Relaxed structures: Ca2BiSb

Films of Ca2BiSb with (11-20) faces were cut to different thicknesses. Each has the bulk's composition, and bare surfaces. Indices refer to the conventional cell of the ordered crystal (R3m). The in-plane lattice was held at the bulk's, and all atoms relaxed.

The (11-20) surface of Ca2BiSb (R3m), 4.9 Å film, relaxed in r2SCAN:
8
Lattice="7.0604 0.0093 0 -3.4558 7.8126 0 0 0 15.4386" pbc="T T F"
Sb 4.954 0.763 6.298
Bi -1.139 7.064 6.52
Ca 1.516 5.454 6.704
Ca 5.341 3.894 6.959
Ca 3.613 7.801 8.48
Ca 3.243 1.548 8.735
Bi 0.589 3.158 8.919
Sb 3.226 4.669 9.141

The (11-20) surface of Ca2BiSb (R3m), 4.9 Å film, relaxed in PBEsol:
8
Lattice="6.9609 0 0 -3.4173 7.7255 0 0 0 15.4386" pbc="T T F"
Sb 4.875 0.766 6.302
Ca 1.543 5.399 6.637
Bi -1.129 6.945 6.696
Ca 5.21 3.849 6.908
Ca 3.501 7.712 8.53
Bi 0.579 3.082 8.743
Ca 3.252 1.537 8.801
Sb 3.166 4.629 9.136

The (11-20) surface of Ca2BiSb (R3m), 7.3 Å film, relaxed in r2SCAN:
12
Lattice="7.0604 0.0093 0 -3.4558 7.8126 0 0 0 17.8772" pbc="T T F"
Sb 4.659 0.713 6.325
Bi -1.473 6.841 6.478
Ca 1.701 5.618 6.848
Ca -1.516 3.59 6.866
Ca 6.589 0.537 8.939
Ca 2.958 0.864 8.939
Bi 0.921 3.335 8.939
Sb 4.138 5.433 8.939
Ca -1.516 3.59 11.012
Ca 1.701 5.618 11.03
Bi -1.473 6.841 11.399
Sb 4.659 0.713 11.552

The (11-20) surface of Ca2BiSb (R3m), 7.3 Å film, relaxed in PBEsol:
12
Lattice="6.9609 0 0 -3.4173 7.7255 0 0 0 17.8772" pbc="T T F"
Sb 4.639 0.669 6.351
Ca -1.514 3.563 6.732
Bi -1.452 6.792 6.737
Ca 1.641 5.532 6.828
Ca 6.689 0.369 8.939
Ca 3.131 1.366 8.939
Bi 0.715 3.345 8.939
Sb 3.827 4.962 8.939
Ca 1.641 5.532 11.05
Ca -1.514 3.563 11.145
Bi -1.452 6.792 11.14
Sb 4.639 0.669 11.526

The (11-20) surface of Ca2BiSb (R3m), 9.8 Å film, relaxed in r2SCAN:
16
Lattice="7.0604 0.0093 0 -3.4558 7.8126 0 0 0 20.3158" pbc="T T F"
Sb 4.977 0.752 6.342
Bi -1.264 7.164 6.423
Ca -1.692 3.829 6.737
Ca 1.433 5.6 6.745
Ca 0.006 0.014 8.842
Ca 3.253 1.313 8.88
Bi 0.611 3.255 8.897
Sb 3.353 4.592 8.945
Sb 5.081 0.686 11.371
Ca 1.525 5.22 11.435
Bi -1.117 7.161 11.418
Ca -1.722 3.92 11.474
Ca 3.161 1.693 13.571
Ca -3.42 7.735 13.579
Bi 0.464 3.257 13.893
Sb 3.249 4.659 13.974

The (11-20) surface of Ca2BiSb (R3m), 9.8 Å film, relaxed in PBEsol:
16
Lattice="6.9609 0 0 -3.4173 7.7255 0 0 0 20.3158" pbc="T T F"
Sb 4.81 0.702 6.388
Ca 5.305 3.713 6.733
Ca 1.491 5.489 6.684
Bi -1.302 6.939 6.666
Ca 6.916 0.091 8.88
Bi 0.594 3.263 8.903
Sb 3.38 4.627 8.918
Ca 3.219 1.369 8.957
Sb 5.089 0.764 11.398
Ca 5.207 3.954 11.436
Ca 1.51 5.232 11.359
Bi -1.115 7.126 11.413
Ca 3.2 1.627 13.632
Bi 0.407 3.076 13.649
Ca 3.596 7.576 13.583
Sb 3.102 4.565 13.928
